Computed properties of PtAs2 (I4/mmm)

PtAs2 was modelled from PtBi2 (I4/mmm; itself made from Bi2Pd by substitution) by replacing Bi by As.

Method
We optimised the atoms and lattice with plane-wave PBE+D3(BJ) in VASP, keeping the symmetry.

Computing times, on virtual CPUs of a shared server
Method | k-points | One run
PBE+D3(BJ) (VASP) | 11×11×11 | not given
rSCAN (GPAW) | 11×11×11 | 7.9 min on 4 CPUs
One run is the wall time to compute the 3-atom cell from scratch, at fixed geometry with those k-points, plus any analysis of its bands, orbitals and charges, which differs between methods.

A machine-learned potential finds that this structure, once disturbed, distorts and gains at least 191 meV per atom. The density of states is a broadened average over interpolated bands, and can be 20% or more from the value at the Fermi level itself. PBE+D3(BJ): This metal's shear constants change too much with the k-mesh or smearing to give. The Fermi velocity is from interpolated bands, which at times puts it 10 to 20% too low.

Properties
Formation energy (eV/atom): PBE+D3(BJ) gives 0.016
Volume per atom (Å³): PBE+D3(BJ) gives 17.41
Density of states at E_F (states/eV per atom): PBE+D3(BJ) gives 0.45
Highest phonon at Γ (cm⁻¹): PBE+D3(BJ) gives 172
Mean Fermi velocity (10⁵ m/s): PBE+D3(BJ) gives 6.9

It has no band gap in PBE+D3(BJ), and the states at the Fermi level are mainly As p and Pt d.

Experiment
A sample of this composition has been made, with a cell that fits Pa-3 (Wang et al., 2024).

Stability
At 0 K, PBE+D3(BJ) in the program GPAW finds no imaginary vibration at the zone centre.

Structure
The crystal is tetragonal (I4/mmm). Its primitive cell in extended XYZ format, in Å:
3
Lattice="0 -3.0321 0 -3.0321 0 0 1.516 -1.516 -5.6797" pbc="T T T"
Pt 0 0 0
As 0 -3.032 -4.023
As -1.516 -1.516 -1.657